Tetragonal Ti3TaMoAl from first principles

Ti3TaMoAl was derived from Ti3Mo2Al (P4/mmm) by replacing 50% of the Mo by W in an ordered pattern, then replacing W by Ta.

Our DFT code relaxed the cell in r2SCAN, with our DFT code's soft PAW datasets, plane waves to 500 eV, Gaussian smearing of 0.1 eV. A copy was also relaxed with the hybrid HSE06 (our DFT code), PBEsol (our DFT code) and the machine-learned potential PET-MAD-S 1.6.

Computing times, on virtual CPUs of a shared AMD EPYC server
Method | k-points | One run
r2SCAN (our DFT code) | 7×7×7 | 82 s on 1 CPU
r2SCAN (VASP) | 7×7×7 | not given
PBEsol (our DFT code) | 7×7×7 | 43 s on 1 CPU
r2SCAN+rVV10 (VASP) | 7×7×7 | not given
OFR2 (VASP) | 7×7×7 | not given
HSE06 (our DFT code) | 7×7×7 | 57 s on 12 CPUs
HISS (our DFT code) | 7×7×7 | 71 s on 12 CPUs
PET-MAD-S 1.6 | n/a | under 1 s on 1 CPU
PBEsol+DMFT (w2dynamics) | 8×8×8 | not given
One run is the wall time to compute the 12-atom cell from scratch, at fixed geometry with those k-points, plus any analysis of its bands, orbitals and charges, which differs between methods. DMFT's k-points and times are for primitive cells, which can have fewer atoms, and one run covers its bands and all the iterations of its loop.

r2SCAN: This metal's phonons change too much with the k-mesh or smearing to give. HSE06 tends to make a metal's bands too wide and its moments too large, so a GGA is often nearer to measurement. The density of states is a broadened average over interpolated bands, and can be 20% or more from the value at the Fermi level itself.

The crystal is tetragonal, I4/mmm (No. 139), with a = 4.618 Å, c = 18.592 Å. Its sites are Al 2b (0, 0, 1/2), 2a (0, 0, 0); Ti 4d (0, 1/2, 1/4), 8g (0, 1/2, 0.0864); Ta 4e (0, 0, 0.3355); Mo 4e (0, 0, 0.1640).

Property | Method and value
Formation energy (eV/atom) | r2SCAN gives −0.147, HSE06 gives −0.119, PBEsol gives −0.149, PET-MAD-S 1.6 gives −0.147
Volume per atom (Å³) | r2SCAN gives 16.52, HSE06 gives 16.48, PBEsol gives 16.11, PET-MAD-S 1.6 gives 16.55
Bulk modulus (GPa) | PBEsol gives 146, PET-MAD-S 1.6 gives 132
Density of states within 0.4 eV of E_F (states/eV per atom) | r2SCAN gives 1.19, HSE06 gives 0.95, PBEsol gives 1.22
Shear modulus (GPa) | PBEsol gives 47, PET-MAD-S 1.6 gives 27
Debye temperature from elasticity (K) | PBEsol gives 326, PET-MAD-S 1.6 gives 252

It has no band gap in r2SCAN, and the states at the Fermi level are mainly Ti d and Ta d. It has none in HSE06 or HISS either. Dynamical mean-field theory (PBEsol+DMFT in w2dynamics; U = 3.2 eV and J = 0.53 eV on Mo d; U = 3.7 eV and J = 0.57 eV on Ti d) describes the paramagnet at 600 K. Such results depend on U and J. The paramagnet is a Fermi liquid. It has a mass enhancement of 1.1 and no large unscreened d moment.

At 0 K, PBEsol finds no imaginary vibration at the zone centre.